Computed properties of C10H8Br2Cl2As2Pt (P-1)

This crystal was built from C10H8Br2Cl2N2Pt (P-1) by replacing N by As.

Method
Structure relaxed by r2SCAN+D3(BJ) in our DFT code. Relaxed separately: the hybrid HSE06+D3(BJ) (our DFT code).

Computing times, on virtual CPUs of a shared AMD EPYC server
Method | k-points | One run
r2SCAN+D3(BJ) (our DFT code) | 8×4×3 | 3 min on 1 CPU
r2SCAN+D3(BJ) (VASP) | 8×4×3 | not given
r2SCAN (our DFT code) | 8×4×3 | 1.9 min on 1 CPU
HSE06+D3(BJ) (our DFT code) | 4×2×2 | 93 s on 2 CPUs
One run is the wall time to compute the 25-atom cell from scratch, at fixed geometry with those k-points, plus any analysis of its bands, orbitals and charges, which differs between methods. Semilocal runs correct the energies, forces and stresses of HSE06+D3(BJ) (our DFT code) for a coarse k-mesh, and a single run's time leaves them out.

An atom moved by 1.8 Å as the cell relaxed, so its bonds may not be those that it was built with. The cell's proportions changed by 40% as it relaxed. Spin-orbit coupling is left out of the properties listed below, though the crystal holds Pt. The formation energy's elemental references include the Br2 molecule and diamond-cubic C. HSE06+D3(BJ) (our DFT code): In tests on layered crystals, this functional made a layer's own lattice about 1% too small, and put the layers about 3% too close. The HSE06+D3(BJ) k-mesh is coarse, which can put its gap about 0.05 eV off. A review of the runs doubts the harmonic-mean electron mass from HSE06+D3(BJ) (our DFT code), as the k-points may have missed a band edge, or a crossing of bands.

Structure
data_C10H8Br2Cl2As2Pt
_symmetry_space_group_name_H-M 'P-1'
_symmetry_Int_Tables_number 2
_cell_length_a 3.851
_cell_length_b 8.519
_cell_length_c 10.515
_cell_angle_alpha 83.92
_cell_angle_beta 87.28
_cell_angle_gamma 84.85
loop_
_atom_site_label
_atom_site_fract_x
_atom_site_fract_y
_atom_site_fract_z
H1 0.5287 0.013 0.6688
H2 0.2138 0.5065 0.414
H3 0.4191 0.4171 0.2144
H4 0.6713 0.5852 0.0367
C1 0.5316 0.129 0.7012
C2 0.3417 0.7459 0.3752
C3 0.3211 0.5924 0.3432
C4 0.4379 0.5413 0.2257
C5 0.5819 0.6334 0.1246
As1 0.4033 0.1537 0.8687
Cl1 0.9486 0.195 0.1409
Br1 0.8161 0.2155 0.4546
Pt1 0 0 0

Properties
Band gap (eV): r2SCAN+D3(BJ) gives 1.13, HSE06+D3(BJ) gives 2.15
Formation energy (eV/atom): r2SCAN+D3(BJ) gives −0.046, HSE06+D3(BJ) gives 0.004
Volume per atom (Å³): r2SCAN+D3(BJ) gives 13.65, HSE06+D3(BJ) gives 13.74
Harmonic-mean electron mass (m_e): r2SCAN+D3(BJ) gives 0.787

In r2SCAN+D3(BJ) the gap is nearly direct; the valence edge is mainly C p and Pt d.